Relaxed structures: Nb4O5

In Nb4O5, one Nb atom in 16 was replaced by Mg, Cu or Ru. All runs used one cell of 36 atoms, in which the atoms and the lattice relaxed.

Mg substituting for Nb in Nb4O5 (P42/nmc), 1 in 16, relaxed in r2SCAN:
36
Lattice="6.6447 -0.002 4.8385 0 6.6549 4.8355 -6.6447 -0.002 4.8385" pbc="T T T"
O 0.001 0.008 2.445
Nb 0.006 1.965 3.405
Nb 3.322 1.376 3.829
Nb -3.322 1.579 3.963
O -5.213 1.375 4.814
O -1.432 1.375 4.814
O 1.412 1.426 4.827
O 3.322 3.277 4.866
O 1.391 5.222 4.863
Nb 1.372 3.335 5.833
Nb -1.321 3.358 5.87
Nb 1.986 -0.002 6.196
Nb 4.658 -0.002 6.196
Nb 1.951 6.644 6.259
O -4.749 1.905 7.238
O -1.896 1.905 7.238
O -4.767 4.78 7.239
O -1.878 4.78 7.239
O -0.001 0.006 7.283
O 1.926 1.874 7.283
O 4.718 1.874 7.283
O 1.891 4.756 7.261
O 4.753 4.756 7.261
Nb -0.006 1.963 8.243
Nb -6.608 4.707 8.257
Nb -0.036 4.707 8.257
Nb 3.322 5.339 8.65
Mg -3.322 4.974 8.657
O -1.412 1.424 9.666
O 3.322 3.333 9.668
O -1.391 5.22 9.702
O 1.426 5.246 9.654
O 5.219 5.246 9.654
Nb -1.372 3.333 10.671
Nb 1.321 3.356 10.709
Nb -1.951 6.642 11.097

Mg substituting for Nb in Nb4O5 (P42/nmc), 1 in 16, relaxed in PBEsol:
36
Lattice="6.6174 -0.0057 4.8028 0 6.6057 4.7947 -6.6174 -0.0057 4.8028" pbc="T T T"
O 0.002 0.006 2.413
Nb 0.004 1.949 3.372
Nb 3.309 1.366 3.806
Nb -3.309 1.548 3.938
O -5.204 1.352 4.781
O -1.413 1.352 4.781
O 1.406 1.409 4.787
O -3.309 3.32 4.817
O 3.309 3.258 4.848
O 1.37 5.182 4.827
Nb -1.329 3.326 5.802
Nb 1.369 3.303 5.774
Nb 1.974 -0.002 6.167
Nb 4.643 -0.002 6.167
Nb 1.941 6.592 6.218
O -0.002 0.001 7.216
O -4.726 1.893 7.185
O -1.891 1.893 7.185
O 1.916 1.866 7.225
O 4.701 1.866 7.225
O -4.748 4.737 7.179
O -1.87 4.737 7.179
O 1.886 4.71 7.204
O 4.731 4.71 7.204
Nb -0.004 1.943 8.175
Nb -6.585 4.667 8.183
Nb -0.032 4.667 8.183
Mg -3.309 4.966 8.598
Nb 3.309 5.29 8.592
O -1.406 1.403 9.589
O -1.37 5.177 9.63
O 1.417 5.206 9.578
O 5.2 5.206 9.578
Nb -1.369 3.298 10.577
Nb 1.329 3.321 10.605
Nb -1.941 6.586 11.021

Cu substituting for Nb in Nb4O5 (P42/nmc), 1 in 16, relaxed in r2SCAN:
36
Lattice="6.6757 0.0123 4.8218 0 6.6487 4.839 -6.6757 0.0123 4.8218" pbc="T T T"
Nb 0.013 1.945 3.403
Nb 0.023 4.674 3.419
Nb 3.338 1.421 3.827
Nb -3.338 1.588 3.934
O -5.247 1.391 4.805
O -1.429 1.391 4.805
O 1.417 1.403 4.821
O 5.259 1.403 4.821
O -3.338 3.319 4.875
O 1.316 5.213 4.886
O 3.338 3.212 4.956
Nb 1.399 3.324 5.795
Nb -1.34 3.357 5.861
Nb 1.93 6.602 6.231
O -4.753 1.89 7.206
O -1.922 1.89 7.206
O 1.907 4.726 7.244
O 4.768 4.726 7.244
O -4.831 4.773 7.235
O -1.845 4.773 7.235
O 1.932 1.862 7.259
O 4.744 1.862 7.259
O 0.045 6.654 7.252
Nb -0.013 1.957 8.225
Nb -0.023 4.686 8.241
Nb 3.338 5.353 8.622
Cu -3.338 5.673 8.614
O 1.451 5.257 9.619
O 5.224 5.257 9.619
O -1.316 5.225 9.708
Nb -1.399 3.336 10.616
Nb 1.34 3.37 10.683
Nb 1.998 6.62 11.044
Nb 4.677 6.62 11.044
Nb -1.93 6.614 11.053
O -0.045 6.666 12.074

Cu substituting for Nb in Nb4O5 (P42/nmc), 1 in 16, relaxed in PBEsol:
36
Lattice="6.6446 0.0089 4.7838 0 6.6065 4.7963 -6.6446 0.0089 4.7838" pbc="T T T"
Nb 0.011 1.927 3.366
Nb 3.322 1.398 3.8
Nb -3.322 1.585 3.907
O -5.233 1.377 4.768
O -1.412 1.377 4.768
O 1.407 1.383 4.78
O 5.237 1.383 4.78
O 1.305 5.177 4.838
O 3.322 3.196 4.922
O -3.322 3.316 4.88
Nb 1.4 3.298 5.731
Nb -1.341 3.331 5.796
Nb 1.93 6.558 6.178
O -4.734 1.875 7.149
O -1.911 1.875 7.149
O 1.92 1.854 7.194
O 4.725 1.854 7.194
O -4.803 4.734 7.178
O -1.841 4.734 7.178
O 1.905 4.687 7.183
O 4.739 4.687 7.183
O 0.04 6.607 7.186
Nb -0.011 1.936 8.15
Nb -6.627 4.653 8.162
Nb -0.017 4.653 8.162
Nb 3.322 5.308 8.564
Cu -3.322 5.663 8.55
O 1.44 5.223 9.542
O 5.205 5.223 9.542
O -1.305 5.185 9.622
Nb -1.4 3.307 10.515
Nb 1.341 3.34 10.58
Nb -1.93 6.567 10.962
Nb 1.983 6.576 10.971
Nb 4.662 6.576 10.971
O -0.04 6.616 11.97

Ru substituting for Nb in Nb4O5 (P42/nmc), 1 in 16, relaxed in r2SCAN:
36
Lattice="6.6279 0.0074 4.8504 0 6.6232 4.8606 -6.6279 0.0074 4.8504" pbc="T T T"
O 0.051 0.014 2.457
Nb 0.015 1.965 3.431
Nb 0.016 4.657 3.447
Nb 3.314 1.396 3.841
Nb -3.314 1.386 3.919
O -5.215 1.379 4.844
O -1.413 1.379 4.844
O 1.414 1.408 4.851
O 5.214 1.408 4.851
O 3.314 3.234 4.921
Nb 1.377 3.314 5.849
Nb -1.341 3.329 5.853
Nb 1.914 6.594 6.318
O -0.051 0.021 7.308
O -4.712 1.906 7.251
O -1.916 1.906 7.251
O 1.904 1.872 7.31
O 4.724 1.872 7.31
O 1.896 4.711 7.287
O 4.732 4.711 7.287
O -4.735 4.802 7.296
O -1.893 4.802 7.296
Nb -0.015 1.973 8.281
Nb -0.016 4.665 8.297
Ru -3.314 5.382 8.641
Nb 3.314 5.315 8.683
O 3.314 3.246 9.639
O -5.148 5.249 9.705
O -1.48 5.249 9.705
O 1.432 5.224 9.69
O 5.196 5.224 9.69
Nb -1.377 3.322 10.699
Nb 1.341 3.337 10.703
Nb 1.999 6.622 11.095
Nb 4.629 6.622 11.095
Nb -1.914 6.601 11.169

Ru substituting for Nb in Nb4O5 (P42/nmc), 1 in 16, relaxed in PBEsol:
36
Lattice="6.5931 0.0046 4.8134 0 6.5833 4.8198 -6.5931 0.0046 4.8134" pbc="T T T"
O 0.045 0.009 2.443
Nb 0.015 1.951 3.395
Nb 0.01 4.635 3.41
Nb 3.297 1.375 3.817
Nb -3.297 1.369 3.883
O -5.191 1.367 4.806
O -1.402 1.367 4.806
O 1.404 1.393 4.813
O 5.189 1.393 4.813
O -3.297 3.225 4.765
O 3.297 3.226 4.88
Nb -1.341 3.305 5.797
Nb 1.375 3.293 5.792
Nb 1.914 6.553 6.267
O -4.688 1.895 7.196
O -1.905 1.895 7.196
O 1.894 4.677 7.23
O 4.699 4.677 7.23
O -4.707 4.765 7.242
O -1.886 4.765 7.242
O -0.045 0.014 7.257
O 1.892 1.869 7.251
O 4.701 1.869 7.251
Nb -0.015 1.956 8.208
Nb -0.01 4.639 8.223
Ru -3.297 5.346 8.575
Nb 3.297 5.274 8.63
O -5.121 5.209 9.619
O -1.472 5.209 9.619
O 1.422 5.194 9.618
O 5.171 5.194 9.618
Nb -1.375 3.297 10.606
Nb 1.341 3.31 10.611
Nb 1.981 6.584 11.024
Nb 4.612 6.584 11.024
Nb -1.914 6.558 11.08
